Mg2Hf2As3P (Pm)

This crystal was built from MgHfAs2 (R-3m) by replacing 25% of the As by P in an ordered pattern.

r2SCAN: meta-GGA DFT, gave the structure
PBEsol: plane-wave DFT, relaxed for itself
PET-OMat-S: machine-learned potential, relaxed for itself

Computing times, on virtual CPUs of a shared AMD EPYC server
Method | k-points | One run
r2SCAN | 9×6×6 | 3 min on 1 CPU
PBEsol | 9×6×6 | 98 s on 1 CPU
HSE06 | 7×5×5 | 79 s on 4 CPUs
PET-OMat-S | n/a | under 1 s on 1 CPU
One run is the wall time to compute the 8-atom cell from scratch, at fixed geometry with those k-points, plus any analysis of its bands, orbitals and charges, which differs between methods.

The formation energy's elemental references include orthorhombic P. The density of states is a broadened average over interpolated bands, and can be 20% or more from the value at the Fermi level itself.

The crystal is monoclinic, Pm (No. 6), with a = 6.613 Å, b = 3.816 Å, c = 6.729 Å, β = 109.1°. Its sites are Mg 1a (0.007, 0, 0.007), 1b (0.495, 1/2, 0.001); P 1b (0.254, 1/2, 0.263); As 1a (0.750, 0, 0.251), 1b (0.749, 1/2, 0.744), 1a (0.247, 0, 0.745); Hf 1a (0.495, 0, 0.494), 1b (0.001, 1/2, 0.496).

At 0 K, r2SCAN finds no imaginary vibration at the zone centre. Its r2SCAN energy of mixing from MgHfAs2 and MgHfP2 in the R-3m structure is +3 meV/atom.

Property | r2SCAN | PBEsol | PET-OMat-S
Formation energy (eV/atom) | −0.966 | −0.804 | −0.785
Volume per atom (Å³) | 20.06 | 19.59 | 20.34
Bulk modulus (GPa) | n/a | 87 | 81
Density of states within 0.4 eV of E_F (states/eV per atom) | 0.15 | 0.20 | n/a
Shear modulus (GPa) | n/a | 47 | 46
Debye temperature from elasticity (K) | n/a | 318 | 316

It has no band gap in r2SCAN, and the states at the Fermi level are mainly Hf d and As p. It has none in HSE06 either.